Relaxed structures: CdZnH2F2

In CdZnH2F2, every Zn atom was replaced by Be, Ca or Hg. Each began in the structure of CdZnH2F2, and the atoms and the lattice relaxed within its symmetry.

CdZnH2F2 (Cmmm), unstable to distortion according to a learned potential, relaxed in PBE+D3(BJ) (VASP):
{"group": "Cmmm", "cell": {"a": 6.015, "b": 7.365, "c": 3.22}, "sites": [["Cd", "2c", 0, 0.5, 0.5], ["F", "4i", 0, 0.2651, 0], ["H", "4h", 0.1921, 0, 0.5], ["Zn", "2a", 0, 0, 0]]}
